Relaxed structures: Sm2S3

Films of Sm2S3 with (001) faces were cut to different thicknesses. Each has the bulk's composition, and bare surfaces. The in-plane lattice was held at the bulk's, and all atoms relaxed.

Sm2S3 (Pnma), spin-polarized, relaxed in PBEsol:
{"group": "Pnma", "cell": {"a": 7.301, "b": 3.971, "c": 15.002}, "sites": [["S", "4c", 0.0068, 0.25, 0.6088], ["S", "4c", 0.128, 0.75, 0.9318], ["S", "4c", 0.1468, 0.25, 0.2194], ["Sm", "4c", 0.1372, 0.25, 0.7915], ["Sm", "4c", 0.2341, 0.75, 0.5413]]}

The (001) surface of Sm2S3 (Pnma), 7.5 Å film, spin-polarized, relaxed in PBEsol:
10
Lattice="7.3006 0 0 0 3.971 0 0 0 19.5824" pbc="T T F"
S 2.982 0.993 6.858
S 6.632 2.978 6.858
Sm 0.609 0.993 8.075
Sm 4.26 2.978 8.075
S 5.476 0.993 9.791
S 1.825 2.978 9.791
Sm 3.041 0.993 11.508
Sm 6.691 2.978 11.508
S 0.669 0.993 12.724
S 4.319 2.978 12.724
